Relaxed structures: Mn6PtNi

In Mn6PtNi, every Pt atom was replaced by Cu, Pd, Ag or Ir. Each began in the structure of Mn6PtNi, and the atoms and the lattice relaxed within its symmetry.

Mn6PtNi (P4/mmm), spin-polarized, relaxed in LDA (SIESTA) (doubtful):
{"group": "P4/mmm", "cell": {"a": 3.507, "c": 6.948}, "sites": [["Mn", "1c", 0.5, 0.5, 0], ["Mn", "1d", 0.5, 0.5, 0.5], ["Mn", "4i", 0, 0.5, 0.262], ["Ni", "1b", 0, 0, 0.5], ["Pt", "1a", 0, 0, 0]]}

Mn6IrNi (P4/mmm), spin-polarized, relaxed in LDA (SIESTA):
{"group": "P4/mmm", "cell": {"a": 3.504, "c": 6.893}, "sites": [["Ir", "1a", 0, 0, 0], ["Mn", "1c", 0.5, 0.5, 0], ["Mn", "1d", 0.5, 0.5, 0.5], ["Mn", "4i", 0, 0.5, 0.2602], ["Ni", "1b", 0, 0, 0.5]]}
